Relaxed structures: Sn3SSe5

One point defect at a time was put into Sn3SSe5: S vacancy; S-on-Se antisite (site 2 of 5). The perfect cell has 36 atoms. Its lattice was held, and the atoms relaxed.

A neutral S vacancy in Sn3SSe5 (P3m1), 36-atom cell, relaxed in PBE+D3(BJ) (GPAW):
35
Lattice="7.6125 0 0 -3.8063 6.5926 0 0 0 17.8964" pbc="T T T"
Sn 0.08 2.433 0.132
Sn -1.659 5.445 0.132
Se 5.819 1.107 1.362
Se 3.868 4.486 1.362
Se 0.448 4.654 1.445
Se 1.972 1.138 1.569
Se 0.041 0.023 4.345
Se 3.885 0.044 4.349
Se -1.822 3.343 4.322
Se 1.98 3.342 4.349
Sn 0.055 2.23 5.932
Sn 3.872 2.235 5.937
Sn -1.847 5.525 5.932
Sn 1.963 5.528 5.97
Se 1.945 1.123 7.526
Se 5.757 1.142 7.544
Se 3.868 4.415 7.544
Se 0.045 4.421 7.55
Se 1.808 3.218 10.431
Se -0.115 6.549 10.431
Se 3.669 6.513 10.411
Se 5.568 3.215 10.452
Sn -0.127 2.123 12.011
Sn -2.031 5.421 12.011
Sn 1.773 5.419 12.019
Sn 3.665 2.116 12.084
Se 1.707 0.985 13.619
Se -0.116 4.328 13.605
Se 5.594 1.008 13.652
Se 3.671 4.34 13.652
S 3.48 0.047 16.287
S 1.781 2.99 16.287
S -1.82 3.344 16.406
Sn 2.087 5.6 17.136
Sn 3.847 2.221 17.766

A neutral S-on-Se antisite (site 2 of 5) in Sn3SSe5 (P3m1), 36-atom cell, relaxed in PBE+D3(BJ) (GPAW):
{"group": "P3m1", "cell": {"a": 7.613, "c": 17.896}, "sites": [["S", "1a", 0, 0, 0.916], ["S", "1b", "1/3", "2/3", 0.0751], ["S", "3d", 0.0001, 0.5, 0.9154], ["Se", "1a", 0, 0, 0.2429], ["Se", "1a", 0, 0, 0.5812], ["Se", "1b", "1/3", "2/3", 0.4213], ["Se", "1b", "1/3", "2/3", 0.7596], ["Se", "3d", 0.0019, 0.5009, 0.2423], ["Se", "3d", 0.3329, 0.1665, 0.7597], ["Se", "3d", 0.3342, 0.1671, 0.0843], ["Se", "3d", 0.3344, 0.1672, 0.4208], ["Se", "3d", 0.5001, 0.0003, 0.5814], ["Sn", "1c", "2/3", "1/3", 0.3307], ["Sn", "1c", "2/3", "1/3", 0.6709], ["Sn", "1c", "2/3", "1/3", 0.9952], ["Sn", "3d", 0.1667, 0.3334, 0.6706], ["Sn", "3d", 0.1667, 0.3335, 0.3321], ["Sn", "3d", 0.1677, 0.3353, 0.9957]]}
